Relaxed structures: InGaAs2

The amount of Ge in InGaAs2 was varied, by putting it in place of one Ga atom in cells of 40 and 16 atoms. In each cell the atoms and the lattice relaxed.

InGaAs2 (I-42d), relaxed in r2SCAN+SOC (our DFT code):
{"group": "I-42d", "cell": {"a": 5.898, "c": 11.702}, "sites": [["As", "8d", 0.2245, 0.75, 0.625], ["Ga", "4b", 0, 0, 0.5], ["In", "4a", 0, 0, 0]]}

InGaAs2 (I-42d), relaxed in SCAN+rVV10 (VASP):
{"group": "I-42d", "cell": {"a": 5.871, "c": 11.659}, "sites": [["As", "8d", 0.2252, 0.75, 0.625], ["Ga", "4b", 0, 0, 0.5], ["In", "4a", 0, 0, 0]]}

Ge substituting for Ga in InGaAs2 (I-42d), 10% Ge, relaxed in r2SCAN (our DFT code) (doubtful: the k-mesh, or the interpolation on it, may be too coarse):
{"group": "I-4", "cell": {"a": 13.238, "c": 11.728}, "sites": [["As", "8g", 0.04, 0.1451, 0.8758], ["As", "8g", 0.045, 0.6601, 0.6254], ["As", "8g", 0.0551, 0.6408, 0.1249], ["As", "8g", 0.0605, 0.1544, 0.3745], ["As", "8g", 0.2385, 0.744, 0.8758], ["Ga", "2a", 0, 0, 0], ["Ga", "8g", 0.0981, 0.2988, 0.4998], ["Ga", "8g", 0.0993, 0.7999, 0.7505], ["Ge", "2c", 0, 0.5, 0.25], ["In", "2b", 0, 0, 0.5], ["In", "2d", 0, 0.5, 0.75], ["In", "8g", 0.1009, 0.8014, 0.2522], ["In", "8g", 0.1021, 0.2999, 0.9994]]}

Ge substituting for Ga in InGaAs2 (I-42d), 10% Ge, relaxed in PBEsol (our DFT code) (doubtful: the k-mesh, or the interpolation on it, may be too coarse):
{"group": "I-4", "cell": {"a": 13.199, "c": 11.701}, "sites": [["As", "8g", 0.0403, 0.1452, 0.8759], ["As", "8g", 0.0451, 0.6599, 0.6254], ["As", "8g", 0.055, 0.6411, 0.1249], ["As", "8g", 0.0603, 0.1542, 0.3744], ["As", "8g", 0.2384, 0.7441, 0.876], ["Ga", "2a", 0, 0, 0], ["Ga", "8g", 0.0979, 0.2988, 0.4996], ["Ga", "8g", 0.0992, 0.7999, 0.7506], ["Ge", "2c", 0, 0.5, 0.25], ["In", "2b", 0, 0, 0.5], ["In", "2d", 0, 0.5, 0.75], ["In", "8g", 0.1011, 0.8013, 0.2524], ["In", "8g", 0.1021, 0.3, 0.9996]]}

Ge substituting for Ga in InGaAs2 (I-42d), 10% Ge, relaxed in r2SCAN+SOC (our DFT code) (doubtful: the k-mesh, or the interpolation on it, may be too coarse):
{"group": "I-4", "cell": {"a": 13.236, "c": 11.727}, "sites": [["As", "8g", 0.0401, 0.1451, 0.8758], ["As", "8g", 0.045, 0.6601, 0.6254], ["As", "8g", 0.055, 0.6409, 0.1248], ["As", "8g", 0.0605, 0.1544, 0.3745], ["As", "8g", 0.2385, 0.7441, 0.8758], ["Ga", "2a", 0, 0, 0], ["Ga", "8g", 0.0981, 0.2988, 0.4998], ["Ga", "8g", 0.0993, 0.7999, 0.7505], ["Ge", "2c", 0, 0.5, 0.25], ["In", "2b", 0, 0, 0.5], ["In", "2d", 0, 0.5, 0.75], ["In", "8g", 0.1009, 0.8014, 0.2522], ["In", "8g", 0.1021, 0.2999, 0.9994]]}

Ge substituting for Ga in InGaAs2 (I-42d), 10% Ge, relaxed in HSE06 (VASP) (doubtful: the k-mesh, or the interpolation on it, may be too coarse):
{"group": "I-4", "cell": {"a": 13.231, "c": 11.748}, "sites": [["As", "8g", 0.0406, 0.1453, 0.8758], ["As", "8g", 0.0452, 0.6596, 0.6254], ["As", "8g", 0.0547, 0.641, 0.1252], ["As", "8g", 0.06, 0.1542, 0.3745], ["As", "8g", 0.2389, 0.7443, 0.8759], ["Ga", "2a", 0, 0, 0], ["Ga", "8g", 0.0981, 0.2989, 0.4997], ["Ga", "8g", 0.0993, 0.7999, 0.7505], ["Ge", "2c", 0, 0.5, 0.25], ["In", "2b", 0, 0, 0.5], ["In", "2d", 0, 0.5, 0.75], ["In", "8g", 0.1009, 0.8013, 0.2523], ["In", "8g", 0.1021, 0.3, 0.9995]]}

Ge substituting for Ga in InGaAs2 (I-42d), 25% Ge, relaxed in r2SCAN (our DFT code):
16
Lattice="-2.9753 -2.9758 -5.8688 -2.9753 -2.9758 5.8688 -5.9568 5.9579 0" pbc="T T T"
As -4.625 -1.493 -4.403
As -7.319 1.467 -4.411
Ga -5.952 -2.974 -2.93
In -8.93 0.005 -2.899
As -4.465 -4.307 -1.467
As -7.439 -1.641 -1.467
As -4.455 1.623 -1.462
As -7.456 4.338 -1.462
In -5.948 -5.932 0.004
Ga -8.914 -2.972 0.002
Ga -2.99 -2.977 0.002
In -5.956 -0.017 0.004
As -4.304 -1.48 1.465
As -7.567 1.518 1.458
In -5.952 -2.974 2.903
Ge -8.93 0.005 2.927

Ge substituting for Ga in InGaAs2 (I-42d), 25% Ge, relaxed in PBEsol (our DFT code):
16
Lattice="-2.9653 -2.9655 -5.8527 -2.9653 -2.9655 5.8527 -5.9422 5.9427 0" pbc="T T T"
As -4.611 -1.487 -4.395
As -7.299 1.47 -4.397
Ga -5.934 -2.963 -2.923
In -8.905 0.009 -2.887
As -4.451 -4.294 -1.468
As -7.416 -1.631 -1.468
As -4.447 1.621 -1.456
As -7.432 4.327 -1.456
In -5.924 -5.907 0.006
Ga -8.885 -2.953 0.002
Ga -2.982 -2.972 0.002
In -5.943 -0.018 0.006
As -4.29 -1.472 1.458
As -7.545 1.513 1.456
In -5.934 -2.963 2.892
Ge -8.905 0.009 2.921

Ge substituting for Ga in InGaAs2 (I-42d), 25% Ge, relaxed in r2SCAN+SOC (our DFT code):
16
Lattice="-2.9749 -2.9754 -5.8682 -2.9749 -2.9754 5.8682 -5.9546 5.9556 0" pbc="T T T"
As -4.622 -1.493 -4.402
As -7.317 1.465 -4.411
Ga -5.951 -2.974 -2.929
In -8.928 0.004 -2.9
As -4.464 -4.307 -1.467
As -7.438 -1.641 -1.467
As -4.452 1.621 -1.462
As -7.454 4.337 -1.462
In -5.947 -5.931 0.004
Ga -8.913 -2.974 0.002
Ga -2.989 -2.975 0.002
In -5.955 -0.017 0.004
As -4.305 -1.48 1.466
As -7.564 1.517 1.457
In -5.951 -2.974 2.903
Ge -8.928 0.004 2.927

Ge substituting for Ga in InGaAs2 (I-42d), 25% Ge, relaxed in SCAN+rVV10 (VASP):
16
Lattice="-2.9599 -2.9576 -5.844 -2.9599 -2.9576 5.844 -5.9495 5.9449 0" pbc="T T T"
In -2.958 -2.952 -5.814
As -4.609 -1.477 -4.39
As -7.291 1.471 -4.392
Ga -5.927 -2.95 -2.907
In -8.902 0.022 -2.884
As -4.454 -4.3 -1.463
As -7.401 -1.6 -1.463
As -4.449 1.628 -1.461
As -7.436 4.332 -1.461
Ga -2.984 -2.968 -0.015
Ga -8.87 -2.932 -0.015
In -5.936 0.009 0.03
As -4.286 -1.466 1.454
As -7.553 1.532 1.452
In -5.927 -2.95 2.89
Ge -8.902 0.022 2.912

Ge substituting for Ga in InGaAs2 (I-42d), 25% Ge, relaxed in HSE06 (VASP):
16
Lattice="-2.9731 -2.9728 -5.8853 -2.9731 -2.9728 5.8853 -5.9509 5.9503 0" pbc="T T T"
As -4.61 -1.491 -4.415
As -7.314 1.468 -4.424
In -8.923 0.004 -2.914
Ge -5.95 2.976 -2.941
As -4.462 -4.311 -1.475
As -7.433 -1.632 -1.475
As -4.447 1.609 -1.461
As -7.453 4.343 -1.461
In -5.941 -5.924 0.003
Ga -8.904 -2.97 0
Ga -2.991 -2.973 0
In -5.953 -0.019 0.003
As -4.311 -1.48 1.471
As -7.559 1.512 1.461
In -5.947 -2.972 2.914
Ga -2.974 0.001 2.944
